Relaxed structures: In3Ga2AlAs6

In In3Ga2AlAs6, one Ga atom in 4 was replaced by Si, Zn or Ge. All runs used one cell of 24 atoms, in which the atoms and the lattice relaxed.

In3Ga2AlAs6 (Pmm2), relaxed in r2SCAN+SOC (our DFT code):
{"group": "Pmm2", "cell": {"a": 4.155, "b": 12.464, "c": 5.906}, "sites": [["Al", "1d", 0.5, 0.5, 0.2489], ["As", "1b", 0, 0.5, 0.0212], ["As", "1c", 0.5, 0, 0.4803], ["As", "2g", 0, 0.1668, 0.0202], ["As", "2h", 0.5, 0.3336, 0.4794], ["Ga", "2h", 0.5, 0.1666, 0.2503], ["In", "1a", 0, 0, 0.7502], ["In", "2g", 0, 0.3334, 0.7498]]}

In3Ga2AlAs6 (Pmm2), relaxed in HSE06 (VASP):
{"group": "Pmm2", "cell": {"a": 4.155, "b": 12.474, "c": 5.911}, "sites": [["Al", "1d", 0.5, 0.5, 0.2494], ["As", "1b", 0, 0.5, 0.0208], ["As", "1c", 0.5, 0, 0.4807], ["As", "2g", 0, 0.1668, 0.0189], ["As", "2h", 0.5, 0.3338, 0.4801], ["Ga", "2h", 0.5, 0.1667, 0.2503], ["In", "1a", 0, 0, 0.7502], ["In", "2g", 0, 0.3336, 0.7501]]}

In3Ga2AlAs6 (Pmm2), relaxed in LDA (CP2K):
{"group": "Pmm2", "cell": {"a": 4.121, "b": 12.361, "c": 5.842}, "sites": [["Al", "1d", 0.5, 0.5, 0.2491], ["As", "1b", 0, 0.5, 0.0215], ["As", "1c", 0.5, 0, 0.4804], ["As", "2g", 0, 0.1668, 0.02], ["As", "2h", 0.5, 0.3335, 0.4795], ["Ga", "2h", 0.5, 0.1665, 0.2502], ["In", "1a", 0, 0, 0.7501], ["In", "2g", 0, 0.3334, 0.7498]]}

Si substituting for Ga in In3Ga2AlAs6 (Pmm2), 1 in 4, relaxed in r2SCAN (our DFT code):
24
Lattice="-4.1937 -0.0016 -5.8741 4.1937 -0.0016 -5.8741 0 -12.4843 -0.0034" pbc="T T T"
As 0.042 -10.407 -11.572
As -0.008 -6.251 -11.623
As -0.012 -2.078 -11.642
In 0.006 -4.166 -7.357
In -0.023 -12.468 -7.345
In -0.025 -8.339 -7.337
As 0.012 -2.076 -5.768
As -0.042 -10.406 -5.698
As 0.008 -6.249 -5.749
Si -2.097 -10.401 -4.425
Ga 2.097 -10.407 -4.407
Al -2.097 -6.26 -4.427
Al 2.097 -6.239 -4.41
Ga -2.097 -2.066 -4.43
Ga 2.097 -2.088 -4.412
As -2.097 -12.409 -3.07
As -2.097 -8.39 -3.066
As 2.097 -8.319 -3.06
As -2.097 -4.172 -3.075
As 2.097 -4.166 -3.055
As 2.097 -0.006 -3.056
In 0.023 -12.466 -1.47
In 0.025 -8.337 -1.463
In -0.006 -4.164 -1.483

Si substituting for Ga in In3Ga2AlAs6 (Pmm2), 1 in 4, relaxed in PBEsol (our DFT code):
24
Lattice="-4.159 -0.0012 -5.8601 4.159 -0.0012 -5.8601 0 -12.5217 -0.0025" pbc="T T T"
As 0.048 -10.437 -11.558
As -0.003 -6.265 -11.605
As -0.004 -2.087 -11.623
In -0.023 -12.51 -7.32
In -0.026 -8.357 -7.313
In 0.005 -4.178 -7.339
As 0.004 -2.086 -5.763
As -0.048 -10.436 -5.697
As 0.003 -6.264 -5.745
Si -2.079 -10.433 -4.381
Ga 2.079 -10.439 -4.369
Al -2.079 -6.276 -4.402
Al 2.079 -6.251 -4.403
Ga -2.079 -2.075 -4.404
Ga 2.079 -2.097 -4.413
As -2.079 -12.454 -3.064
As -2.079 -8.41 -3.057
As 2.079 -8.34 -3.06
As -2.079 -4.183 -3.072
As 2.079 -4.172 -3.057
As 2.079 -0.012 -3.058
In 0.023 -12.509 -1.46
In 0.026 -8.356 -1.453
In -0.005 -4.177 -1.479

Si substituting for Ga in In3Ga2AlAs6 (Pmm2), 1 in 4, relaxed in r2SCAN+SOC (our DFT code):
24
Lattice="-4.1932 -0.0016 -5.872 4.1932 -0.0016 -5.872 0 -12.4815 -0.0034" pbc="T T T"
As 0.042 -10.405 -11.569
As -0.008 -6.25 -11.62
As -0.012 -2.077 -11.639
In 0.006 -4.165 -7.354
In -0.023 -12.465 -7.342
In -0.025 -8.337 -7.334
As 0.012 -2.076 -5.767
As -0.042 -10.403 -5.697
As 0.008 -6.248 -5.748
Si -2.097 -10.399 -4.424
Ga 2.097 -10.404 -4.406
Al -2.097 -6.259 -4.425
Al 2.097 -6.237 -4.408
Ga -2.097 -2.066 -4.428
Ga 2.097 -2.088 -4.411
As -2.097 -12.406 -3.068
As -2.097 -8.388 -3.065
As 2.097 -8.317 -3.058
As -2.097 -4.171 -3.073
As 2.097 -4.165 -3.054
As 2.097 -0.006 -3.054
In 0.023 -12.463 -1.47
In 0.025 -8.335 -1.462
In -0.006 -4.163 -1.482

Si substituting for Ga in In3Ga2AlAs6 (Pmm2), 1 in 4, relaxed in LDA (CP2K):
24
Lattice="-4.1422 -0.0015 -5.8172 4.1422 -0.0015 -5.8172 0 -12.4086 -0.0032" pbc="T T T"
As 0.039 -10.344 -11.47
As -0.006 -6.21 -11.514
As -0.008 -2.068 -11.537
In -0.023 -12.394 -7.27
In -0.026 -8.284 -7.262
In 0.006 -4.142 -7.286
As -0.039 -10.342 -5.653
As 0.006 -6.209 -5.697
As 0.008 -2.066 -5.719
Si -2.071 -10.338 -4.364
Al -2.071 -6.219 -4.378
Al 2.071 -6.198 -4.369
Ga -2.071 -2.053 -4.383
Ga 2.071 -2.08 -4.378
Ga 2.071 -10.346 -4.344
As -2.071 -12.343 -3.037
As -2.071 -8.33 -3.032
As 2.071 -8.265 -3.034
As -2.071 -4.144 -3.049
As 2.071 -4.14 -3.03
As 2.071 -0.013 -3.031
In 0.023 -12.393 -1.453
In -0.006 -4.14 -1.469
In 0.026 -8.283 -1.445

Zn substituting for Ga in In3Ga2AlAs6 (Pmm2), 1 in 4, relaxed in r2SCAN (our DFT code):
24
Lattice="-4.15 -0.0019 -5.9406 4.15 -0.0019 -5.9406 0 -12.3827 -0.004" pbc="T T T"
As 0.012 -10.324 -11.756
As 0.005 -2.062 -11.75
As 0.003 -6.205 -11.748
In 0.032 -12.365 -7.441
In 0.031 -8.278 -7.443
In 0.002 -4.131 -7.42
As -0.012 -10.322 -5.815
As -0.003 -6.203 -5.807
As -0.005 -2.06 -5.81
Zn -2.075 -10.315 -4.473
Ga 2.075 -10.321 -4.516
Al 2.075 -6.206 -4.456
Al -2.075 -6.2 -4.447
Ga -2.075 -2.053 -4.432
Ga 2.075 -2.049 -4.445
As -2.075 -12.38 -3.115
As 2.075 -12.369 -3.083
As -2.075 -8.255 -3.115
As 2.075 -8.271 -3.086
As -2.075 -4.13 -3.083
As 2.075 -4.13 -3.085
In -0.032 -12.363 -1.5
In -0.031 -8.276 -1.503
In -0.002 -4.129 -1.479

Zn substituting for Ga in In3Ga2AlAs6 (Pmm2), 1 in 4, relaxed in PBEsol (our DFT code):
24
Lattice="-4.1399 -0.0026 -5.9194 4.1399 -0.0026 -5.9194 0 -12.3452 -0.0055" pbc="T T T"
As 0.02 -10.295 -11.711
As 0.003 -6.19 -11.71
As 0.004 -2.055 -11.71
In 0.034 -12.327 -7.417
In 0.033 -8.256 -7.418
In 0.002 -4.119 -7.393
As -0.02 -10.293 -5.792
As -0.003 -6.188 -5.791
As -0.004 -2.052 -5.791
Zn -2.07 -10.285 -4.461
Ga 2.07 -10.291 -4.504
Al -2.07 -6.182 -4.43
Al 2.07 -6.189 -4.438
Ga -2.07 -2.045 -4.418
Ga 2.07 -2.041 -4.43
As -2.07 -12.332 -3.11
As 2.07 -12.33 -3.071
As 2.07 -8.252 -3.071
As -2.07 -8.244 -3.108
As -2.07 -4.114 -3.07
As 2.07 -4.115 -3.072
In -0.034 -12.324 -1.498
In -0.033 -8.253 -1.499
In -0.002 -4.116 -1.474

Zn substituting for Ga in In3Ga2AlAs6 (Pmm2), 1 in 4, relaxed in r2SCAN+SOC (our DFT code):
24
Lattice="-4.149 -0.0002 -5.9196 4.149 -0.0002 -5.9196 0 -12.4243 -0.0006" pbc="T T T"
As 0.011 -10.354 -11.717
As 0.003 -6.222 -11.709
As 0.005 -2.064 -11.712
In 0.03 -12.406 -7.407
In 0.03 -8.304 -7.411
In 0.001 -4.142 -7.387
As -0.011 -10.354 -5.798
As -0.003 -6.222 -5.789
As -0.005 -2.064 -5.792
Ga 2.075 -10.354 -4.494
Zn -2.075 -10.351 -4.45
Al -2.075 -6.219 -4.426
Al 2.075 -6.225 -4.437
Ga -2.075 -2.061 -4.409
Ga 2.075 -2.056 -4.427
As -2.075 -12.42 -3.104
As 2.075 -12.41 -3.071
As -2.075 -8.282 -3.107
As 2.075 -8.297 -3.076
As -2.075 -4.143 -3.072
As 2.075 -4.143 -3.075
In -0.03 -12.406 -1.487
In -0.03 -8.303 -1.492
In -0.001 -4.142 -1.468

Zn substituting for Ga in In3Ga2AlAs6 (Pmm2), 1 in 4, relaxed in HSE06 (VASP):
24
Lattice="-4.1535 0.0006 -5.9252 4.1535 0.0006 -5.9252 0 -12.4376 0.0012" pbc="T T T"
As 0.004 -10.363 -11.739
As 0.004 -6.224 -11.719
As 0.005 -2.068 -11.728
In 0.03 -12.423 -7.412
In 0.03 -8.304 -7.416
In 0.001 -4.149 -7.397
As -0.004 -10.363 -5.814
As -0.004 -6.224 -5.794
As -0.005 -2.068 -5.802
Ga 2.077 -10.364 -4.494
Zn -2.077 -10.359 -4.448
Al -2.077 -6.22 -4.429
Al 2.077 -6.23 -4.441
Ga -2.077 -2.07 -4.416
Ga 2.077 -2.062 -4.434
As 2.077 -12.424 -3.069
As -2.077 -8.277 -3.1
As 2.077 -8.301 -3.072
As -2.077 -4.15 -3.068
As 2.077 -4.15 -3.071
As -2.077 -0.005 -3.1
In -0.03 -12.423 -1.487
In -0.03 -8.305 -1.491
In -0.001 -4.15 -1.471

Zn substituting for Ga in In3Ga2AlAs6 (Pmm2), 1 in 4, relaxed in LDA (CP2K):
24
Lattice="-4.1119 -0.0023 -5.879 4.1119 -0.0023 -5.879 0 -12.2612 -0.0048" pbc="T T T"
As 0.021 -10.224 -11.63
As 0.003 -6.148 -11.626
As 0.004 -2.04 -11.631
In 0.033 -12.243 -7.366
In 0.032 -8.198 -7.367
In 0.002 -4.092 -7.342
As -0.021 -10.222 -5.751
As -0.004 -2.038 -5.752
As -0.003 -6.146 -5.747
Ga 2.056 -10.22 -4.472
Zn -2.056 -10.214 -4.43
Al -2.056 -6.141 -4.4
Al 2.056 -6.147 -4.408
Ga -2.056 -2.03 -4.387
Ga 2.056 -2.027 -4.399
As -2.056 -12.244 -3.09
As -2.056 -8.187 -3.088
As 2.056 -8.194 -3.051
As -2.056 -4.089 -3.05
As 2.056 -4.089 -3.051
As 2.056 -12.245 -3.048
In -0.033 -12.241 -1.487
In -0.032 -8.196 -1.488
In -0.002 -4.089 -1.463

Ge substituting for Ga in In3Ga2AlAs6 (Pmm2), 1 in 4, relaxed in r2SCAN (our DFT code):
24
Lattice="-4.1937 -0.0009 -5.9072 4.1937 -0.0009 -5.9072 0 -12.5128 -0.0019" pbc="T T T"
As -0.057 -10.429 -11.702
As -0.006 -6.253 -11.681
As -0.006 -2.092 -11.695
In -0.005 -8.33 -7.382
In 0.003 -4.174 -7.391
In -0.005 -0.011 -7.384
As 0.057 -10.428 -5.795
As 0.006 -6.253 -5.774
As 0.006 -2.091 -5.788
Ge -2.097 -10.427 -4.476
Al -2.097 -6.242 -4.451
Ga 2.097 -10.428 -4.401
Al 2.097 -6.251 -4.429
Ga -2.097 -2.101 -4.449
Ga 2.097 -2.092 -4.428
As -2.097 -8.319 -3.072
As 2.097 -8.334 -3.063
As -2.097 -4.177 -3.076
As 2.097 -4.175 -3.066
As -2.097 -0.018 -3.07
As 2.097 -0.006 -3.061
In 0.005 -8.329 -1.475
In -0.003 -4.173 -1.483
In 0.005 -0.01 -1.477

Ge substituting for Ga in In3Ga2AlAs6 (Pmm2), 1 in 4, relaxed in PBEsol (our DFT code):
24
Lattice="-4.164 -0.0009 -5.8879 4.164 -0.0009 -5.8879 0 -12.5483 -0.002" pbc="T T T"
As -0.025 -10.458 -11.678
As 0 -6.268 -11.65
As 0.001 -2.102 -11.663
In -0.015 -8.346 -7.354
In 0 -4.186 -7.365
In -0.014 -0.018 -7.356
As 0.025 -10.457 -5.79
As 0 -6.267 -5.762
As -0.001 -2.102 -5.775
Ge -2.082 -10.456 -4.41
Ga 2.082 -10.46 -4.39
Al -2.082 -6.253 -4.422
Al 2.082 -6.265 -4.42
Ga -2.082 -2.116 -4.42
Ga 2.082 -2.101 -4.424
As 2.082 -8.359 -3.07
As -2.082 -8.33 -3.053
As -2.082 -4.189 -3.061
As 2.082 -4.182 -3.066
As -2.082 -0.031 -3.057
As 2.082 -0.01 -3.068
In 0.015 -8.345 -1.466
In 0 -4.185 -1.477
In 0.014 -0.017 -1.468

Ge substituting for Ga in In3Ga2AlAs6 (Pmm2), 1 in 4, relaxed in r2SCAN+SOC (our DFT code):
24
Lattice="-4.1932 -0.0009 -5.9057 4.1932 -0.0009 -5.9057 0 -12.5109 -0.0019" pbc="T T T"
As -0.057 -10.428 -11.7
As -0.006 -6.253 -11.679
As -0.006 -2.092 -11.693
In -0.004 -8.329 -7.381
In 0.003 -4.173 -7.389
In -0.005 -0.011 -7.382
As 0.057 -10.427 -5.794
As 0.006 -6.252 -5.773
As 0.006 -2.091 -5.787
Ge -2.097 -10.426 -4.474
Ga 2.097 -10.427 -4.401
Al 2.097 -6.251 -4.428
Al -2.097 -6.241 -4.449
Ga -2.097 -2.101 -4.448
Ga 2.097 -2.092 -4.427
As -2.097 -8.317 -3.071
As 2.097 -8.333 -3.062
As -2.097 -4.177 -3.074
As 2.097 -4.175 -3.065
As -2.097 -0.018 -3.069
As 2.097 -0.006 -3.06
In 0.004 -8.328 -1.475
In -0.003 -4.172 -1.483
In 0.005 -0.01 -1.477

Ge substituting for Ga in In3Ga2AlAs6 (Pmm2), 1 in 4, relaxed in HSE06 (VASP):
24
Lattice="-4.1836 -0.001 -5.9111 4.1836 -0.001 -5.9111 0 -12.5354 -0.002" pbc="T T T"
As -0.047 -10.447 -11.726
As -0.003 -6.263 -11.692
As -0.003 -2.099 -11.71
In 0 -8.338 -7.387
In 0.005 -4.184 -7.39
In 0.002 -0.015 -7.39
As 0.047 -10.446 -5.815
As 0.003 -6.262 -5.781
As 0.003 -2.098 -5.799
Ge -2.092 -10.442 -4.459
Ga 2.092 -10.447 -4.414
Al 2.092 -6.263 -4.432
Al -2.092 -6.248 -4.443
Ga -2.092 -2.114 -4.439
Ga 2.092 -2.097 -4.432
As -2.092 -8.314 -3.072
As 2.092 -8.348 -3.065
As -2.092 -4.191 -3.068
As 2.092 -4.185 -3.064
As -2.092 -0.031 -3.078
As 2.092 -0.006 -3.062
In 0 -8.337 -1.476
In -0.005 -4.183 -1.479
In -0.002 -0.014 -1.479

Ge substituting for Ga in In3Ga2AlAs6 (Pmm2), 1 in 4, relaxed in LDA (CP2K):
24
Lattice="-4.1566 -0.001 -5.8406 4.1566 -0.001 -5.8406 0 -12.4012 -0.0021" pbc="T T T"
As -0.047 -10.336 -11.565
As -0.006 -6.198 -11.55
As -0.007 -2.073 -11.568
In -0.008 -8.259 -7.298
In 0.004 -4.137 -7.31
In -0.008 -0.007 -7.301
As 0.047 -10.335 -5.724
As 0.006 -6.197 -5.71
As 0.007 -2.072 -5.727
Ge -2.078 -10.335 -4.421
Al -2.078 -6.19 -4.401
Al 2.078 -6.194 -4.38
Ga -2.078 -2.078 -4.404
Ga 2.078 -2.076 -4.383
Ga 2.078 -10.336 -4.347
As -2.078 -8.255 -3.034
As 2.078 -8.258 -3.029
As -2.078 -4.139 -3.043
As 2.078 -4.137 -3.031
As -2.078 -0.01 -3.033
As 2.078 -0.01 -3.028
In 0.008 -8.258 -1.457
In -0.004 -4.136 -1.469
In 0.008 -0.006 -1.46
